CsKPb2I6 (P4/mmm)

The starting structure is that of CsPbI3 (Pm-3m), with 1/2 of the Cs replaced by K in one ordered arrangement.

How was it computed?
Our DFT code relaxed the cell in PBEsol, with our DFT code's soft PAW datasets, plane waves to 420 eV, Gaussian smearing of 0.02 eV. That geometry also served for the hybrid HSE06 (VASP). A copy was also relaxed with the machine-learned potential MACE-MPA-0.

Computing times, on virtual CPUs of a shared Intel Xeon (Granite Rapids) server
Method | k-points | One run
PBEsol (our DFT code) | 4×4×2 | 84 s on 1 CPU
r2SCAN (VASP) | 4×4×2 | not given
HSE06 (VASP) | 2×2×1 | not given
MACE-MPA-0 | n/a | under 1 s on 1 CPU
One run is the wall time to compute the 10-atom cell from scratch, at fixed geometry with those k-points, plus any analysis of its bands, orbitals and charges, which differs between methods.

A machine-learned potential finds that this structure, once disturbed, distorts and gains at least 56 meV per atom. Spin-orbit coupling is left out of the properties listed below, though the crystal holds I and Pb. The formation energy's elemental references include the I2 molecule.

Where are the atoms?
data_CsKPb2I6
_symmetry_space_group_name_H-M 'P4/mmm'
_symmetry_Int_Tables_number 123
_cell_length_a 6.252
_cell_length_b 6.252
_cell_length_c 12.504
_cell_angle_alpha 90
_cell_angle_beta 90
_cell_angle_gamma 90
loop_
_atom_site_label
_atom_site_fract_x
_atom_site_fract_y
_atom_site_fract_z
K1 0.5 0.5 0
I1 0 0 0
I2 0 0.5 0.2446
I3 0 0 0.5
Cs1 0.5 0.5 0.5
Pb1 0 0 0.2494

What does the calculation predict?
Property | Method and value
Band gap (eV) | PBEsol gives 1.20, HSE06 gives 1.86
Formation energy (eV/atom) | PBEsol gives −1.101, MACE-MPA-0 gives −1.111
Volume per atom (Å³) | PBEsol gives 48.87, MACE-MPA-0 gives 52.32
Harmonic-mean electron mass (m_e) | PBEsol gives 0.153
Harmonic-mean hole mass (m_e) | PBEsol gives 0.12

In PBEsol the gap is direct; the valence edge is mainly I p and Pb s; the conduction edge is mainly Pb p.

What is known of its stability?
At 0 K, PBEsol finds it unstable, with imaginary vibration at the zone centre (down to 48i cm⁻¹).